Relaxed structures: CoNi13Ge2

A second Co atom was put on Ni sites at different distances from the first, in Co-doped Ni7Ge. All runs used one cell of 16 atoms, in which the atoms and the lattice relaxed.

CoNi13Ge2 (P-6m2), spin-polarized, relaxed in r2SCAN:
{"group": "P-6m2", "cell": {"a": 4.956, "c": 8.145}, "sites": [["Co", "1a", 0, 0, 0], ["Ge", "2h", "1/3", "2/3", 0.2502], ["Ni", "1b", 0, 0, 0.5], ["Ni", "3j", 0.5036, 0.0072, 0], ["Ni", "3k", 0.5026, 0.0051, 0.5], ["Ni", "6n", 0.3307, 0.1653, 0.2492]]}

CoNi13Ge2 (P-6m2), spin-polarized, relaxed in PBEsol:
{"group": "P-6m2", "cell": {"a": 4.942, "c": 8.078}, "sites": [["Co", "1a", 0, 0, 0], ["Ge", "2h", "1/3", "2/3", 0.2503], ["Ni", "1b", 0, 0, 0.5], ["Ni", "3j", 0.5027, 0.0054, 0], ["Ni", "3k", 0.5021, 0.0041, 0.5], ["Ni", "6n", 0.3307, 0.1654, 0.249]]}

CoNi6Ge (Cm), close pair, spin-polarized, relaxed in r2SCAN:
{"group": "Cm", "cell": {"a": 8.624, "b": 4.968, "c": 8.107, "beta": 90.08}, "sites": [["Co", "2a", 0.0024, 0, 0.0026], ["Co", "2a", 0.1617, 0, 0.2485], ["Ge", "2a", 0.1648, 0.5, 0.2501], ["Ge", "2a", 0.1677, 0.5, 0.7497], ["Ni", "2a", 0.1669, 0, 0.7511], ["Ni", "2a", 0.4973, 0, 0.4995], ["Ni", "2a", 0.4979, 0, 0.0006], ["Ni", "2a", 0.4994, 0.5, 0.4986], ["Ni", "4b", 0.251, 0.2457, 0.499], ["Ni", "4b", 0.2533, 0.2454, 0.0004], ["Ni", "4b", 0.4141, 0.2517, 0.2494], ["Ni", "4b", 0.4192, 0.2517, 0.7508]]}

CoNi6Ge (Cm), close pair, spin-polarized, relaxed in PBEsol:
{"group": "Cm", "cell": {"a": 8.583, "b": 4.939, "c": 8.062, "beta": 90.09}, "sites": [["Co", "2a", 0.0007, 0, 0.0019], ["Co", "2a", 0.1646, 0, 0.2484], ["Ge", "2a", 0.166, 0.5, 0.7498], ["Ge", "2a", 0.1661, 0.5, 0.2502], ["Ni", "2a", 0.0003, 0, 0.4985], ["Ni", "2a", 0.1652, 0, 0.751], ["Ni", "2a", 0.4981, 0, 0.5009], ["Ni", "2a", 0.4986, 0, 0.9996], ["Ni", "4b", 0.251, 0.2463, 0.4987], ["Ni", "4b", 0.2523, 0.2454, 0.0011], ["Ni", "4b", 0.4165, 0.2525, 0.7508], ["Ni", "4b", 0.417, 0.2516, 0.2492]]}

CoNi6Ge (P-6m2), middle pair, spin-polarized, relaxed in r2SCAN:
{"group": "P-6m2", "cell": {"a": 4.957, "c": 4.076}, "sites": [["Co", "1a", 0, 0, 0], ["Ge", "1d", "1/3", "2/3", 0.5], ["Ni", "3j", 0.5031, 0.0063, 0], ["Ni", "3k", 0.3306, 0.1653, 0.5]]}

CoNi6Ge (P-6m2), middle pair, spin-polarized, relaxed in PBEsol:
{"group": "P-6m2", "cell": {"a": 4.948, "c": 4.034}, "sites": [["Co", "1a", 0, 0, 0], ["Ge", "1d", "1/3", "2/3", 0.5], ["Ni", "3j", 0.5025, 0.005, 0], ["Ni", "3k", 0.3299, 0.165, 0.5]]}

CoNi6Ge (Amm2), far pair, spin-polarized, relaxed in r2SCAN:
{"group": "Amm2", "cell": {"a": 8.159, "b": 4.943, "c": 8.614}, "sites": [["Co", "2a", 0, 0, 0.9975], ["Co", "2b", 0.5, 0, 0.5038], ["Ge", "4c", 0.2482, 0, 0.3329], ["Ni", "2a", 0, 0, 0.5024], ["Ni", "2b", 0.5, 0, 0.0009], ["Ni", "4c", 0.2488, 0, 0.8348], ["Ni", "4d", 0, 0.2451, 0.7466], ["Ni", "4e", 0.5, 0.2466, 0.7503], ["Ni", "8f", 0.2499, 0.2486, 0.0832]]}

CoNi6Ge (Amm2), far pair, spin-polarized, relaxed in PBEsol:
{"group": "Amm2", "cell": {"a": 8.069, "b": 4.937, "c": 8.584}, "sites": [["Co", "2a", 0, 0, 0.9988], ["Co", "2b", 0.5, 0, 0.5039], ["Ge", "4c", 0.249, 0, 0.333], ["Ni", "2a", 0, 0, 0.5025], ["Ni", "2b", 0.5, 0, 0.0003], ["Ni", "4c", 0.2486, 0, 0.8347], ["Ni", "4d", 0, 0.2466, 0.7475], ["Ni", "4e", 0.5, 0.2474, 0.7498], ["Ni", "8f", 0.25, 0.2491, 0.0828]]}
